Relaxed structures: Ba3CaRh2O8

In Ba3CaRh2O8, every Ca atom was replaced by Mg or Sr. Each began in the structure of Ba3CaRh2O8, and the atoms and the lattice relaxed within its symmetry.

Ba3MgRh2O8 (P-3m1), unstable to distortion according to a learned potential, relaxed in PBEsol (VASP):
{"group": "P-3m1", "cell": {"a": 5.619, "c": 7.692}, "sites": [["Ba", "1a", 0, 0, 0], ["Ba", "2d", "1/3", "2/3", 0.3684], ["Mg", "1b", 0, 0, 0.5], ["O", "2d", "1/3", "2/3", 0.0387], ["O", "6i", 0.1674, 0.3348, 0.6668], ["Rh", "2d", "1/3", "2/3", 0.8036]]}

Ba3SrRh2O8 (P-3m1), spin-polarized, unstable to distortion according to a learned potential, relaxed in PBEsol (VASP):
{"group": "P-3m1", "cell": {"a": 5.874, "c": 7.822}, "sites": [["Ba", "1a", 0, 0, 0], ["Ba", "2d", "1/3", "2/3", 0.3751], ["O", "2d", "1/3", "2/3", 0.0579], ["O", "6i", 0.1817, 0.3634, 0.6833], ["Rh", "2d", "1/3", "2/3", 0.8264], ["Sr", "1b", 0, 0, 0.5]]}
